Relaxed structures: RbLiRuF6

Films of RbLiRuF6 with (11-20) faces were cut to different thicknesses. Each has the bulk's composition, and bare surfaces. The in-plane lattice was held at the bulk's, and all atoms relaxed.

RbLiRuF6 (P312), spin-polarized, relaxed in PBEsol:
{"group": "P312", "cell": {"a": 5.298, "c": 6.066}, "sites": [["F", "6l", 0.3791, 0.0177, 0.676], ["Li", "1d", "1/3", "2/3", 0.5], ["Rb", "1a", 0, 0, 0], ["Ru", "1f", "2/3", "1/3", 0.5]]}

The (11-20) surface of RbLiRuF6 (P312), 5.3 Å film, spin-polarized, relaxed in r2SCAN (doubtful: the run may have ended in a false, metastable or unconverged electronic or spin state):
18
Lattice="6.1258 0 0 0 9.1208 0 0 0 17.7512" pbc="T T F"
F 4.974 8.266 6.689
F 3.895 5.813 6.857
F 1.54 7.029 7.082
Ru 3.297 7.602 7.115
F 2.669 0.34 7.353
Li 3.55 1.938 7.568
F 5.178 2.302 7.835
Rb 5.87 4.791 8.652
F 2.439 2.962 8.793
F 3.687 7.522 8.958
Rb 0.256 0.23 9.099
F 0.948 6.862 9.916
Li 2.576 6.499 10.183
F 3.456 4.9 10.398
Ru 2.829 3.042 10.637
F 4.586 2.468 10.669
F 2.231 1.253 10.894
F 1.152 3.706 11.063

The (11-20) surface of RbLiRuF6 (P312), 5.3 Å film, spin-polarized, relaxed in PBEsol (doubtful):
18
Lattice="6.0656 0 0 0 9.1768 0 0 0 17.7512" pbc="T T F"
F 4.228 6.075 6.343
F 5.083 8.566 6.634
F 1.786 6.886 6.901
Ru 3.469 7.676 6.912
F 2.677 0.204 7.305
Li 3.405 1.942 7.722
F 5.019 2.383 7.979
Rb 5.855 4.868 8.588
F 2.147 2.695 8.856
F 3.919 7.283 8.896
Rb 0.21 0.28 9.163
F 1.046 6.971 9.772
Li 2.66 6.531 10.029
F 3.389 4.792 10.446
Ru 2.597 3.088 10.839
F 4.28 2.298 10.85
F 0.983 3.977 11.118
F 1.837 1.487 11.408

The (11-20) surface of RbLiRuF6 (P312), 7.9 Å film, spin-polarized, relaxed in r2SCAN:
27
Lattice="6.1258 0 0 0 9.1208 0 0 0 20.4003" pbc="T T F"
F 3.854 2.885 6.506
F 4.143 6.386 6.606
F 4.342 9.026 6.966
Rb 5.907 4.216 7.185
Li 3.336 1.647 7.519
Ru 3.166 7.675 7.53
F 2.017 9.11 8.036
F 1.865 6.418 8.064
F 1.85 2.966 8.765
F 4.086 1.669 9.283
F 4.129 7.352 9.314
F 4.073 4.512 9.409
Rb 0 0.02 10.2
Ru 3.063 3.059 10.2
Li 3.063 6.009 10.2
F 2.053 4.512 10.991
F 2.04 1.669 11.117
F 1.997 7.352 11.087
F 4.275 2.966 11.636
F 4.261 6.418 12.337
F 4.108 9.11 12.364
Li 2.79 1.647 12.881
Ru 2.96 7.675 12.871
Rb 0.219 4.216 13.215
F 1.784 9.026 13.434
F 1.983 6.386 13.794
F 2.272 2.885 13.894

The (11-20) surface of RbLiRuF6 (P312), 7.9 Å film, spin-polarized, relaxed in PBEsol:
27
Lattice="6.0656 0 0 0 9.1768 0 0 0 20.4003" pbc="T T F"
F 3.957 2.9 6.529
F 4.051 6.409 6.546
F 4.323 9.052 6.925
Rb 5.897 4.35 7.14
Li 3.458 1.591 7.46
Ru 3.116 7.712 7.492
F 1.809 6.467 8.067
F 2.021 9.164 8.052
F 1.844 3.022 8.755
F 4.067 1.721 9.314
F 4.112 7.364 9.276
F 4.045 4.515 9.423
Ru 3.033 3.089 10.2
Li 3.033 6.095 10.2
Rb 0 9.109 10.2
F 2.02 4.515 10.978
F 1.998 1.721 11.086
F 1.954 7.364 11.125
F 4.221 3.022 11.645
F 4.256 6.467 12.333
F 4.044 9.164 12.348
Li 2.607 1.591 12.941
Ru 2.95 7.712 12.909
Rb 0.168 4.35 13.26
F 1.742 9.052 13.475
F 2.108 2.9 13.871
F 2.014 6.409 13.855

The (11-20) surface of RbLiRuF6 (P312), 10.6 Å film, spin-polarized, relaxed in r2SCAN:
36
Lattice="6.1258 0 0 0 9.1208 0 0 0 23.0495" pbc="T T F"
F 3.884 2.821 6.479
F 3.993 6.374 6.463
F 4.368 8.975 6.992
Rb 5.861 4.26 7.114
Ru 3.042 7.7 7.361
Li 3.311 1.643 7.532
F 1.569 6.569 7.626
F 1.972 0.073 7.881
F 1.867 3.039 8.683
F 3.876 7.283 9.184
F 3.98 1.62 9.331
F 4.15 4.442 9.477
Rb 6.049 9.007 10.056
Ru 2.983 3.064 10.19
Li 3.3 5.966 10.396
F 2.014 4.58 10.935
F 1.823 1.748 11.082
F 2.049 7.483 11.319
F 4.077 2.922 11.731
F 4.302 6.309 11.968
F 4.112 0.02 12.115
Li 2.826 1.405 12.653
Ru 3.143 7.625 12.86
Rb 0.077 4.447 12.993
F 1.976 9.002 13.573
F 2.146 6.181 13.719
F 2.25 2.723 13.866
F 4.259 7.599 14.366
F 4.153 4.633 15.169
F 4.557 2.009 15.423
Li 2.815 6.203 15.517
Ru 3.084 3.139 15.689
Rb 0.265 8.82 15.935
F 1.758 4.414 16.057
F 2.133 1.814 16.587
F 2.242 7.381 16.57

The (11-20) surface of RbLiRuF6 (P312), 10.6 Å film, spin-polarized, relaxed in PBEsol:
36
Lattice="6.0656 0 0 0 9.1768 0 0 0 23.0495" pbc="T T F"
F 3.916 6.409 6.405
F 3.893 2.856 6.502
Rb 5.799 4.368 7.047
F 4.362 9.009 6.984
Ru 2.996 7.74 7.324
Li 3.409 1.557 7.455
F 1.511 6.622 7.632
F 1.965 0.075 7.872
F 1.79 3.126 8.724
F 3.86 7.298 9.158
F 3.919 1.661 9.326
F 4.098 4.448 9.483
Rb 5.982 9.036 9.954
Ru 2.938 3.088 10.189
Li 3.269 6.02 10.377
F 2.002 4.583 10.979
F 1.791 1.776 11.065
F 2.012 7.507 11.338
F 4.054 2.918 11.711
F 4.275 6.365 11.984
F 4.064 9.171 12.071
Li 2.797 1.432 12.673
Ru 3.128 7.677 12.86
Rb 0.083 4.448 13.095
F 1.967 9.037 13.567
F 2.147 6.249 13.723
F 2.206 2.709 13.891
F 4.276 7.714 14.326
F 4.1 4.663 15.178
F 4.555 2.034 15.418
Li 2.657 6.145 15.595
Ru 3.07 3.152 15.726
Rb 0.267 8.956 16.003
F 1.703 4.421 16.065
F 2.172 7.444 16.547
F 2.149 1.82 16.644
